Trigonal Cu4In3GaO8 from first principles

The starting structure is that of CuInO2 (P6_3/mmc), with 1/4 of the In replaced by Ga in one ordered arrangement.

Method
PBEsol: plane-wave DFT (VASP), gave the structure
MACE-MPA-0: machine-learned potential, relaxed for itself

Computing times, on virtual CPUs of a shared server
Method | k-points | One run
PBEsol (VASP) | 9×9×1 | 5.2 min on 1 CPU
MACE-MPA-0 | n/a | under 1 s on 1 CPU
One run is the wall time to compute the 16-atom cell from scratch, at fixed geometry with those k-points, plus any analysis of its bands, orbitals and charges, which differs between methods.

Structure
The crystal is trigonal (P-3m1). Its primitive cell in fractional coordinates:
a, b, c = 3.225, 3.225, 23.099 Å; α, β, γ = 90°, 90°, 120°
O 0.3333 0.6667 0.7939
O 0.6667 0.3333 0.0478
O 0.3333 0.6667 0.9522
O 0.6667 0.3333 0.2061
O 0.3333 0.6667 0.3017
O 0.6667 0.3333 0.5399
O 0.3333 0.6667 0.4601
O 0.6667 0.3333 0.6983
Cu 0.6667 0.3333 0.127
Cu 0.3333 0.6667 0.873
Cu 0.6667 0.3333 0.6191
Cu 0.3333 0.6667 0.3809
Ga 0 0 0.5
In 0 0 0.7461
In 0 0 0
In 0 0 0.2539

In has 6 O at 2.16 Å; Ga has 6 O at 2.08 Å.

Stability
At 0 K, MACE-MPA-0 finds no imaginary vibration in a supercell of 64 atoms.

Properties
Band gap (eV): PBEsol gives 0.37
Formation energy (eV/atom): PBEsol gives −1.207, MACE-MPA-0 gives −1.293
Volume per atom (Å³): PBEsol gives 13.00, MACE-MPA-0 gives 13.64
Bulk modulus (GPa): MACE-MPA-0 gives 118
Harmonic-mean electron mass (m_e): PBEsol gives 0.476

In PBEsol the gap is indirect; the valence edge is mainly Cu d; the conduction edge is mainly Cu d, In s and O s.